Relaxed structures: Li7BiO6

In Li7BiO6, one O atom in 12 (5-fold site) was replaced by N, F or Cl. All runs used one cell of 28 atoms, in which the atoms and the lattice relaxed.

N substituting for O (5-fold site) in Li7BiO6 (R3), 1 in 12, spin-polarized, relaxed in PBEsol:
28
Lattice="-5.6696 -0.0005 0.0075 2.8344 -4.8646 0.0222 -2.8481 1.5676 10.1108" pbc="T T T"
N -0.913 -1.456 1.249
O -4.02 -0.019 1.335
O -3.669 -3.469 1.389
Li -2.252 0.093 1.725
Li -4.553 -1.884 1.777
Li -1.835 -3.059 1.873
Li -3.709 -3.601 3.341
Li -4.092 0.013 3.296
Li -0.724 -1.468 3.352
O -1.818 -3.062 3.834
O -4.557 -1.858 3.81
O -2.148 -0.107 3.773
Li -0.015 -3.3 4.869
Bi -2.843 -1.659 5.082
O -3.734 -3.054 6.381
O -1.157 -1.7 6.352
O -3.614 -0.172 6.353
Li -1.778 -3.527 6.821
Li -5.023 -1.617 6.812
Li -1.709 0.202 6.809
Li -3.573 -3.026 8.344
Li -1.248 -1.596 8.331
Li -3.655 -0.309 8.303
O -1.723 -3.45 8.785
O -7.445 0.21 8.807
O -4.98 -1.692 8.871
Li -5.624 0.019 9.826
Bi -5.675 -3.291 10.124

F substituting for O (5-fold site) in Li7BiO6 (R3), 1 in 12, spin-polarized, relaxed in PBEsol:
28
Lattice="-5.637 -0.0214 0.0169 2.8 -4.8742 0.0452 -2.8426 1.5061 10.3424" pbc="T T T"
O -3.956 -0.123 1.42
O -3.673 -3.527 1.539
F -0.903 -1.61 1.641
Li -2.145 -0.044 1.848
Li -4.546 -1.922 1.855
Li -1.827 -3.144 2.02
Li -4.049 -0.037 3.396
Li -3.727 -3.645 3.481
Li -0.73 -1.495 3.537
O -4.548 -1.897 3.927
O -2.139 -0.151 3.92
O -1.829 -3.12 3.979
Li -0.04 -3.355 5.051
Bi -2.856 -1.708 5.215
O -3.766 -3.104 6.507
O -1.171 -1.775 6.489
O -3.613 -0.216 6.489
Li -1.705 0.154 6.925
Li -1.82 -3.592 6.966
Li -5.01 -1.627 6.97
Li -3.615 -3.046 8.447
Li -1.284 -1.667 8.449
Li -3.621 -0.292 8.459
O -7.395 0.136 8.914
O -1.8 -3.502 8.976
O -4.937 -1.666 9.023
Li -5.694 0.002 9.807
Bi -5.606 -3.246 10.32

Cl substituting for O (5-fold site) in Li7BiO6 (R3), 1 in 12, spin-polarized, relaxed in PBEsol:
28
Lattice="-5.7012 -0.0746 0.0615 2.7858 -4.9286 0.0985 -2.94 1.3495 10.4795" pbc="T T T"
Cl -1.047 -1.903 1.267
O -4.093 -0.212 1.55
O -3.827 -3.735 1.716
Li -2.308 0.06 1.803
Li -4.432 -2.024 1.965
Li -2.092 -3.508 2.33
Li -4.103 -0.198 3.548
Li -3.944 -3.863 3.713
Li -0.782 -1.641 3.696
O -4.631 -2.041 4.065
O -2.211 -0.3 4.06
O -1.915 -3.304 4.172
Li -0.182 -3.548 5.264
Bi -2.945 -1.859 5.366
O -1.238 -1.918 6.607
O -3.678 -0.33 6.618
O -3.862 -3.262 6.659
Li -1.742 0.08 7.02
Li -1.906 -3.741 7.149
Li -5.121 -1.776 7.11
Li -3.72 -3.178 8.601
Li -1.335 -1.759 8.556
Li -3.674 -0.389 8.594
O -1.862 -3.611 9.139
O -5.069 -1.799 9.088
O -7.491 0.049 9.062
Li -5.73 -0.105 9.875
Bi -5.713 -3.362 10.493
